Relaxed structures: Y2Ni12P7

In Y2Ni12P7, one P atom in 14 (3-fold site) was replaced by S or Cl. All runs used one cell of 42 atoms, in which the atoms and the lattice relaxed.

Y2Ni12P7 (P-6), relaxed in r2SCAN:
{"group": "P-6", "cell": {"a": 8.977, "c": 3.671}, "sites": [["Ni", "3j", 0.0995, 0.705, 0], ["Ni", "3j", 0.3929, 0.1821, 0], ["Ni", "3k", 0.0473, 0.284, 0.5], ["Ni", "3k", 0.547, 0.4263, 0.5], ["P", "1e", "2/3", "1/3", 0], ["P", "3j", 0.0737, 0.4443, 0], ["P", "3k", 0.2633, 0.225, 0.5], ["Y", "1a", 0, 0, 0], ["Y", "1d", "1/3", "2/3", 0.5]]}

Y2Ni12P7 (P-6), relaxed in PBEsol:
{"group": "P-6", "cell": {"a": 8.932, "c": 3.646}, "sites": [["Ni", "3j", 0.101, 0.3936, 0], ["Ni", "3j", 0.392, 0.2097, 0], ["Ni", "3k", 0.0471, 0.7628, 0.5], ["Ni", "3k", 0.5468, 0.1194, 0.5], ["P", "1e", "2/3", "1/3", 0], ["P", "3j", 0.0724, 0.6266, 0], ["P", "3k", 0.2622, 0.0378, 0.5], ["Y", "1a", 0, 0, 0], ["Y", "1d", "1/3", "2/3", 0.5]]}

Y2Ni12P7 (P-6), relaxed in r2SCAN+rVV10:
{"group": "P-6", "cell": {"a": 8.951, "c": 3.66}, "sites": [["Ni", "3j", 0.0997, 0.7053, 0], ["Ni", "3j", 0.3927, 0.1823, 0], ["Ni", "3k", 0.0471, 0.2839, 0.5], ["Ni", "3k", 0.5474, 0.4266, 0.5], ["P", "1e", "2/3", "1/3", 0], ["P", "3j", 0.0735, 0.4445, 0], ["P", "3k", 0.263, 0.2249, 0.5], ["Y", "1a", 0, 0, 0], ["Y", "1d", "1/3", "2/3", 0.5]]}

S substituting for P (3-fold site) in Y2Ni12P7 (P-6), 1 in 14, relaxed in r2SCAN:
{"group": "P-3", "cell": {"a": 9.001, "c": 7.365}, "sites": [["Ni", "6g", 0.0564, 0.6216, 0.6252], ["Ni", "6g", 0.0575, 0.6236, 0.1245], ["Ni", "6g", 0.1149, 0.8574, 0.3769], ["Ni", "6g", 0.1164, 0.8586, 0.8644], ["P", "1b", 0, 0, 0.5], ["P", "6g", 0.1103, 0.4045, 0.1248], ["P", "6g", 0.1116, 0.4066, 0.6257], ["S", "1a", 0, 0, 0], ["Y", "2d", "1/3", "2/3", 0.3747], ["Y", "2d", "1/3", "2/3", 0.8762]]}

S substituting for P (3-fold site) in Y2Ni12P7 (P-6), 1 in 14, relaxed in PBEsol:
{"group": "P-3", "cell": {"a": 8.96, "c": 7.303}, "sites": [["Ni", "6g", 0.0561, 0.4348, 0.875], ["Ni", "6g", 0.0569, 0.4343, 0.3757], ["Ni", "6g", 0.1153, 0.258, 0.1244], ["Ni", "6g", 0.1164, 0.2573, 0.6343], ["P", "1a", 0, 0, 0], ["P", "6g", 0.1114, 0.7066, 0.3754], ["P", "6g", 0.1124, 0.7057, 0.8746], ["S", "1b", 0, 0, 0.5], ["Y", "2d", "1/3", "2/3", 0.1254], ["Y", "2d", "1/3", "2/3", 0.624]]}

S substituting for P (3-fold site) in Y2Ni12P7 (P-6), 1 in 14, relaxed in r2SCAN+rVV10:
{"group": "P-3", "cell": {"a": 8.976, "c": 7.341}, "sites": [["Ni", "6g", 0.0564, 0.4347, 0.875], ["Ni", "6g", 0.0574, 0.4338, 0.3757], ["Ni", "6g", 0.115, 0.2573, 0.1238], ["Ni", "6g", 0.1162, 0.257, 0.6363], ["P", "1a", 0, 0, 0], ["P", "6g", 0.1104, 0.7058, 0.3754], ["P", "6g", 0.1117, 0.7051, 0.8746], ["S", "1b", 0, 0, 0.5], ["Y", "2d", "1/3", "2/3", 0.1255], ["Y", "2d", "1/3", "2/3", 0.6239]]}

Cl substituting for P (3-fold site) in Y2Ni12P7 (P-6), 1 in 14, relaxed in r2SCAN:
{"group": "P-3", "cell": {"a": 9.051, "c": 7.365}, "sites": [["Cl", "1a", 0, 0, 0], ["Ni", "6g", 0.0548, 0.6179, 0.6234], ["Ni", "6g", 0.0591, 0.6234, 0.1267], ["Ni", "6g", 0.1164, 0.8554, 0.3807], ["Ni", "6g", 0.1265, 0.844, 0.865], ["P", "1b", 0, 0, 0.5], ["P", "6g", 0.1109, 0.4046, 0.1249], ["P", "6g", 0.1125, 0.4064, 0.625], ["Y", "2d", "1/3", "2/3", 0.375], ["Y", "2d", "1/3", "2/3", 0.8764]]}

Cl substituting for P (3-fold site) in Y2Ni12P7 (P-6), 1 in 14, relaxed in PBEsol:
{"group": "P-3", "cell": {"a": 9.001, "c": 7.302}, "sites": [["Cl", "1a", 0, 0, 0], ["Ni", "6g", 0.0549, 0.6184, 0.6233], ["Ni", "6g", 0.0582, 0.6221, 0.1257], ["Ni", "6g", 0.1162, 0.8556, 0.3779], ["Ni", "6g", 0.1247, 0.847, 0.8649], ["P", "1b", 0, 0, 0.5], ["P", "6g", 0.1121, 0.4045, 0.1245], ["P", "6g", 0.1135, 0.4069, 0.6246], ["Y", "2d", "1/3", "2/3", 0.3747], ["Y", "2d", "1/3", "2/3", 0.8761]]}

Cl substituting for P (3-fold site) in Y2Ni12P7 (P-6), 1 in 14, relaxed in r2SCAN+rVV10:
{"group": "P-3", "cell": {"a": 9.022, "c": 7.337}, "sites": [["Cl", "1b", 0, 0, 0.5], ["Ni", "6g", 0.0549, 0.4367, 0.8768], ["Ni", "6g", 0.0588, 0.4357, 0.3738], ["Ni", "6g", 0.1162, 0.2606, 0.1207], ["Ni", "6g", 0.1257, 0.2801, 0.6358], ["P", "1a", 0, 0, 0], ["P", "6g", 0.1112, 0.7067, 0.3754], ["P", "6g", 0.1128, 0.7062, 0.8753], ["Y", "2d", "1/3", "2/3", 0.1253], ["Y", "2d", "1/3", "2/3", 0.6238]]}
